Relaxed structures: Zn3HgSe4

The Zn and Hg atoms of Zn3HgSe4 were arranged in different patterns on the sites that they share. All patterns used one cell of 16 atoms with 8 of these sites, and the atoms and the lattice relaxed.

Zn3HgSe4 (Pmm2), Pmm2 order, relaxed in HSE06 (VASP):
{"group": "Pmm2", "cell": {"a": 4.099, "b": 8.228, "c": 5.827}, "sites": [["Hg", "1d", 0.5, 0.5, 0.4961], ["Se", "1a", 0, 0, 0.7422], ["Se", "1b", 0, 0.5, 0.785], ["Se", "2h", 0.5, 0.235, 0.2383], ["Zn", "1c", 0.5, 0, 0.5008], ["Zn", "2g", 0, 0.2411, 0.9996]]}

Zn3HgSe4 (Fmm2), Amm2 order, relaxed in PBEsol (VASP):
{"group": "Fmm2", "cell": {"a": 8.153, "b": 8.155, "c": 11.491}, "sites": [["Hg", "4a", 0, 0, 0.4998], ["Se", "8c", 0, 0.2347, 0.1317], ["Se", "8d", 0.2345, 0, 0.8683], ["Zn", "4a", 0, 0, 0.0001], ["Zn", "8b", 0.25, 0.25, 0.25]]}

Zn3HgSe4 (Fmm2), Amm2 order, relaxed in r2SCAN (VASP):
{"group": "Fmm2", "cell": {"a": 8.199, "b": 8.199, "c": 11.555}, "sites": [["Hg", "4a", 0, 0, 0.5003], ["Se", "8c", 0, 0.234, 0.1319], ["Se", "8d", 0.2342, 0, 0.8682], ["Zn", "4a", 0, 0, 0.9998], ["Zn", "8b", 0.25, 0.25, 0.2499]]}
